Relaxed structures: YCBr

In a sheet of YCBr, every Y atom was replaced by La or Gd. Each began in the structure of YCBr, and the atoms and the in-plane lattice relaxed within its symmetry.

A sheet of YCBr, relaxed in PBE (VASP):
6
Lattice="3.7927 0 0 -1.8963 3.5187 0 0 0 19.6648" pbc="T T F"
Br 1.896 1.518 6.499
Y 0 2.617 8.384
C 0 0.555 9.461
C 1.896 2.964 10.204
Y 1.896 0.901 11.281
Br 0 2 13.166

A sheet of LaCBr, relaxed in PBE (VASP):
6
Lattice="4.0895 0 0 -2.0447 3.7486 0 0 0 19.8168" pbc="T T F"
Br 2.045 1.565 6.442
La 0 2.769 8.371
C 0 0.573 9.576
C 2.045 3.176 10.241
La 2.045 0.98 11.446
Br 0 2.184 13.375

A sheet of LaCBr, held on the lattice of YCBr, relaxed in PBE (VASP):
6
Lattice="3.793 0 0 -1.8965 3.5191 0 0 0 19.6648" pbc="T T F"
Br 1.896 1.478 6.092
La 0 2.651 8.146
C 0 0.529 9.435
C 1.896 2.99 10.23
La 1.896 0.868 11.519
Br 0 2.041 13.573
